Relaxed structures: TlBiMo2O6

Biaxial strain was applied to TlBiMo2O6 in the (100) plane. Positive strain is tensile. Indices refer to the conventional cell of the ordered crystal (Pmm2). The atoms and the rest of the lattice relaxed, so that the only stress is the imposed one.

TlBiMo2O6 (Pmm2), unstable to distortion according to a learned potential, relaxed in rev-vdW-DF2 (VASP):
{"group": "Pmm2", "cell": {"a": 4.144, "b": 8.072, "c": 3.928}, "sites": [["Bi", "1c", 0.5, 0, 0.994], ["Mo", "2g", 0, 0.2611, 0.3639], ["O", "1a", 0, 0, 0.3063], ["O", "1b", 0, 0.5, 0.3638], ["O", "2g", 0, 0.2486, 0.8585], ["O", "2h", 0.5, 0.2206, 0.3449], ["Tl", "1d", 0.5, 0.5, 0.8583]]}

TlBiMo2O6 (Pmm2), -3% biaxial strain in the (100) plane, relaxed in r2SCAN+rVV10 (VASP):
{"group": "Pmm2", "cell": {"a": 4.248, "b": 7.809, "c": 3.791}, "sites": [["Bi", "1c", 0.5, 0, 0.9862], ["Mo", "2g", 0, 0.2591, 0.3634], ["O", "1a", 0, 0, 0.3029], ["O", "1b", 0, 0.5, 0.3621], ["O", "2g", 0, 0.2494, 0.8593], ["O", "2h", 0.5, 0.2181, 0.351], ["Tl", "1d", 0.5, 0.5, 0.8582]]}

TlBiMo2O6 (Pmm2), -3% biaxial strain in the (100) plane, relaxed in rev-vdW-DF2 (VASP):
{"group": "Pmm2", "cell": {"a": 4.251, "b": 7.831, "c": 3.811}, "sites": [["Bi", "1c", 0.5, 0, 0.9782], ["Mo", "2g", 0, 0.2585, 0.364], ["O", "1a", 0, 0, 0.3059], ["O", "1b", 0, 0.5, 0.3633], ["O", "2g", 0, 0.2483, 0.8601], ["O", "2h", 0.5, 0.2187, 0.3512], ["Tl", "1d", 0.5, 0.5, 0.8589]]}

TlBiMo2O6 (Pmm2), -1.5% biaxial strain in the (100) plane, relaxed in r2SCAN+rVV10 (VASP):
{"group": "Pmm2", "cell": {"a": 4.196, "b": 7.93, "c": 3.85}, "sites": [["Bi", "1c", 0.5, 0, 0.994], ["Mo", "2g", 0, 0.2604, 0.3637], ["O", "1a", 0, 0, 0.3024], ["O", "1b", 0, 0.5, 0.3621], ["O", "2g", 0, 0.2499, 0.8588], ["O", "2h", 0.5, 0.2185, 0.3476], ["Tl", "1d", 0.5, 0.5, 0.8579]]}

TlBiMo2O6 (Pmm2), -1.5% biaxial strain in the (100) plane, relaxed in rev-vdW-DF2 (VASP):
{"group": "Pmm2", "cell": {"a": 4.197, "b": 7.952, "c": 3.87}, "sites": [["Bi", "1c", 0.5, 0, 0.9867], ["Mo", "2g", 0, 0.2598, 0.3641], ["O", "1a", 0, 0, 0.3056], ["O", "1b", 0, 0.5, 0.3634], ["O", "2g", 0, 0.2486, 0.8595], ["O", "2h", 0.5, 0.2194, 0.3478], ["Tl", "1d", 0.5, 0.5, 0.8584]]}

TlBiMo2O6 (Pmm2), +1.5% biaxial strain in the (100) plane, relaxed in r2SCAN+rVV10 (VASP):
{"group": "Pmm2", "cell": {"a": 4.089, "b": 8.171, "c": 3.967}, "sites": [["Bi", "1c", 0.5, 0, 0.0071], ["Mo", "2g", 0, 0.2635, 0.364], ["O", "1a", 0, 0, 0.3041], ["O", "1b", 0, 0.5, 0.3634], ["O", "2g", 0, 0.2504, 0.8565], ["O", "2h", 0.5, 0.2205, 0.3414], ["Tl", "1d", 0.5, 0.5, 0.8584]]}

TlBiMo2O6 (Pmm2), +1.5% biaxial strain in the (100) plane, relaxed in rev-vdW-DF2 (VASP):
{"group": "Pmm2", "cell": {"a": 4.091, "b": 8.194, "c": 3.988}, "sites": [["Bi", "1c", 0.5, 0, 0.0005], ["Mo", "2g", 0, 0.2627, 0.3641], ["O", "1a", 0, 0, 0.307], ["O", "1b", 0, 0.5, 0.3643], ["O", "2g", 0, 0.2487, 0.8572], ["O", "2h", 0.5, 0.2219, 0.3418], ["Tl", "1d", 0.5, 0.5, 0.8587]]}

TlBiMo2O6 (Pmm2), +3% biaxial strain in the (100) plane, relaxed in r2SCAN+rVV10 (VASP):
{"group": "Pmm2", "cell": {"a": 4.038, "b": 8.292, "c": 4.026}, "sites": [["Bi", "1c", 0.5, 0, 0.012], ["Mo", "2g", 0, 0.2653, 0.3655], ["O", "1a", 0, 0, 0.3053], ["O", "1b", 0, 0.5, 0.3648], ["O", "2g", 0, 0.2505, 0.8545], ["O", "2h", 0.5, 0.2217, 0.3375], ["Tl", "1d", 0.5, 0.5, 0.8599]]}

TlBiMo2O6 (Pmm2), +3% biaxial strain in the (100) plane, relaxed in rev-vdW-DF2 (VASP):
{"group": "Pmm2", "cell": {"a": 4.04, "b": 8.316, "c": 4.047}, "sites": [["Bi", "1c", 0.5, 0, 0.006], ["Mo", "2g", 0, 0.2645, 0.365], ["O", "1a", 0, 0, 0.3084], ["O", "1b", 0, 0.5, 0.3651], ["O", "2g", 0, 0.2487, 0.8553], ["O", "2h", 0.5, 0.2235, 0.3385], ["Tl", "1d", 0.5, 0.5, 0.8598]]}

TlBiMo2O6 (Pmm2), +3% biaxial strain in the (100) plane, other dimensions held, relaxed in r2SCAN+rVV10 (VASP):
{"group": "Pmm2", "cell": {"a": 4.142, "b": 8.292, "c": 4.026}, "sites": [["Bi", "1c", 0.5, 0, 0.0229], ["Mo", "2g", 0, 0.2653, 0.3631], ["O", "1a", 0, 0, 0.303], ["O", "1b", 0, 0.5, 0.3614], ["O", "2g", 0, 0.253, 0.8528], ["O", "2h", 0.5, 0.2218, 0.3399], ["Tl", "1d", 0.5, 0.5, 0.8577]]}

TlBiMo2O6 (Pmm2), +3% biaxial strain in the (100) plane, other dimensions held, relaxed in rev-vdW-DF2 (VASP):
{"group": "Pmm2", "cell": {"a": 4.143, "b": 8.316, "c": 4.047}, "sites": [["Bi", "1c", 0.5, 0, 0.0173], ["Mo", "2g", 0, 0.2647, 0.3633], ["O", "1a", 0, 0, 0.3056], ["O", "1b", 0, 0.5, 0.3623], ["O", "2g", 0, 0.2516, 0.8535], ["O", "2h", 0.5, 0.223, 0.3399], ["Tl", "1d", 0.5, 0.5, 0.8582]]}
